Relaxed structures: PbCdO2

In PbCdO2, every Cd atom was replaced by Zn or Hg. Each began in the structure of PbCdO2, and the atoms and the lattice relaxed within its symmetry.

PbHgO2 (Pmma), held on the lattice of PbCdO2, relaxed in PBE+D3(BJ) (Quantum ESPRESSO):
{"group": "Pmma", "cell": {"a": 4.787, "b": 4.918, "c": 5.341}, "sites": [["Hg", "2f", 0.25, 0.5, 0.2534], ["O", "2e", 0.25, 0, 0.3377], ["O", "2f", 0.25, 0.5, 0.7621], ["Pb", "2e", 0.25, 0, 0.7631]]}
